Relaxed structures: ZnAg3

One point defect at a time was put into ZnAg3: Zn-on-Ag antisite; Ag-on-Zn antisite; O interstitial. The perfect cell has 24 atoms. Its lattice was held, and the atoms relaxed.

A neutral Zn-on-Ag antisite in ZnAg3 (P63/mmc), 24-atom cell, relaxed in r2SCAN (VASP):
24
Lattice="2.8614 4.6494 4.9561 -5.7228 4.6494 0 -2.8614 -4.6494 4.9561" pbc="T T T"
Zn -4.306 3.479 0.836
Ag 0.033 1.147 1.57
Ag -2.878 1.147 1.652
Ag -5.727 3.456 3.333
Ag -2.886 3.498 3.302
Ag 0.025 3.477 3.302
Ag -2.866 -1.205 3.353
Zn -7.153 1.162 4.107
Zn -4.256 1.163 4.133
Ag -1.409 1.161 4.143
Zn -4.292 5.812 4.103
Ag -1.452 5.813 4.143
Ag -4.292 -1.162 5.785
Zn -1.416 -1.154 5.792
Ag -4.273 3.499 5.764
Zn -1.431 3.487 5.794
Ag 1.411 3.475 5.764
Ag -5.756 1.178 6.526
Ag -2.845 1.178 6.608
Ag -0.012 1.161 6.626
Ag -2.849 5.814 6.626
Ag -5.718 3.519 8.289
Ag -2.857 3.53 8.309
Zn -1.467 1.161 9.089

A neutral Zn-on-Ag antisite in ZnAg3 (P63/mmc), 24-atom cell, relaxed in PBEsol (VASP):
24
Lattice="2.828 4.6031 4.8982 -5.656 4.6031 0 -2.828 -4.6031 4.8982" pbc="T T T"
Zn -4.25 3.44 0.827
Ag -2.842 1.135 1.632
Ag 0.031 1.137 1.557
Ag -2.832 -1.19 3.309
Ag -5.66 3.423 3.292
Ag 0.023 3.443 3.264
Ag -2.851 3.462 3.264
Ag -1.393 1.149 4.091
Zn -7.07 1.151 4.058
Zn -4.204 1.152 4.087
Zn -4.242 5.754 4.061
Ag -1.435 5.756 4.091
Ag -4.242 -1.151 5.717
Zn -1.406 -1.138 5.725
Ag 1.4 3.44 5.7
Ag -4.228 3.464 5.7
Zn -1.414 3.452 5.717
Ag -5.687 1.165 6.456
Ag -2.814 1.167 6.53
Ag -0.011 1.151 6.548
Ag -2.817 5.753 6.548
Ag -5.652 3.482 8.19
Ag -2.824 3.492 8.207
Zn -1.452 1.149 8.985

A neutral Ag-on-Zn antisite in ZnAg3 (P63/mmc), 24-atom cell, relaxed in r2SCAN (VASP):
{"group": "R32", "cell": {"a": 9.912, "c": 13.948}, "sites": [["Ag", "3b", 0, 0, 0.5], ["Ag", "9d", 0, 0.1645, 0], ["Ag", "9e", 0, 0.5025, 0.5], ["Ag", "18f", 0.0005, 0.1662, 0.6686], ["Ag", "18f", 0.0026, 0.5031, 0.8327], ["Zn", "6c", 0, 0, 0.1654], ["Zn", "9d", 0, 0.6646, 0]]}

A neutral Ag-on-Zn antisite in ZnAg3 (P63/mmc), 24-atom cell, relaxed in PBEsol (VASP):
{"group": "R32", "cell": {"a": 9.796, "c": 13.809}, "sites": [["Ag", "3b", 0, 0, 0.5], ["Ag", "9d", 0, 0.1647, 0], ["Ag", "9e", 0, 0.5022, 0.5], ["Ag", "18f", 0.0004, 0.1662, 0.6684], ["Ag", "18f", 0.0023, 0.5027, 0.8329], ["Zn", "6c", 0, 0, 0.166], ["Zn", "9d", 0, 0.6655, 0]]}

A neutral O interstitial in ZnAg3 (P63/mmc), 24-atom cell, relaxed in r2SCAN (VASP):
{"group": "P-1", "cell": {"a": 7.373, "b": 7.373, "c": 7.373, "alpha": 84.47, "beta": 84.47, "gamma": 84.47}, "sites": [["Ag", "2i", 0.081, 0.9063, 0.2445], ["Ag", "2i", 0.0836, 0.4147, 0.7916], ["Ag", "2i", 0.0965, 0.2193, 0.4022], ["Ag", "2i", 0.2562, 0.9094, 0.5862], ["Ag", "2i", 0.2584, 0.0779, 0.9214], ["Ag", "2i", 0.2599, 0.4114, 0.0954], ["Ag", "2i", 0.4123, 0.7484, 0.0879], ["Ag", "2i", 0.4146, 0.251, 0.5823], ["Ag", "2i", 0.415, 0.5841, 0.7463], ["O", "1g", 0, 0.5, 0.5], ["Zn", "2i", 0.0897, 0.7597, 0.9132], ["Zn", "2i", 0.2531, 0.5839, 0.4186], ["Zn", "2i", 0.4214, 0.0789, 0.2486]]}

A neutral O interstitial in ZnAg3 (P63/mmc), 24-atom cell, relaxed in PBEsol (VASP):
{"group": "P-1", "cell": {"a": 7.292, "b": 7.292, "c": 7.292, "alpha": 84.4, "beta": 84.4, "gamma": 84.4}, "sites": [["Ag", "2i", 0.0778, 0.9221, 0.257], ["Ag", "2i", 0.0901, 0.414, 0.7431], ["Ag", "2i", 0.0939, 0.7543, 0.9185], ["Ag", "2i", 0.2203, 0.4032, 0.0951], ["Ag", "2i", 0.2514, 0.5825, 0.4132], ["Ag", "2i", 0.2514, 0.9133, 0.5861], ["Ag", "2i", 0.4122, 0.0951, 0.2579], ["Ag", "2i", 0.4143, 0.7889, 0.0845], ["Ag", "2i", 0.4158, 0.2524, 0.5847], ["O", "1e", 0.5, 0.5, 0], ["Zn", "2i", 0.0786, 0.2487, 0.4212], ["Zn", "2i", 0.2411, 0.0867, 0.9108], ["Zn", "2i", 0.4147, 0.5829, 0.7426]]}
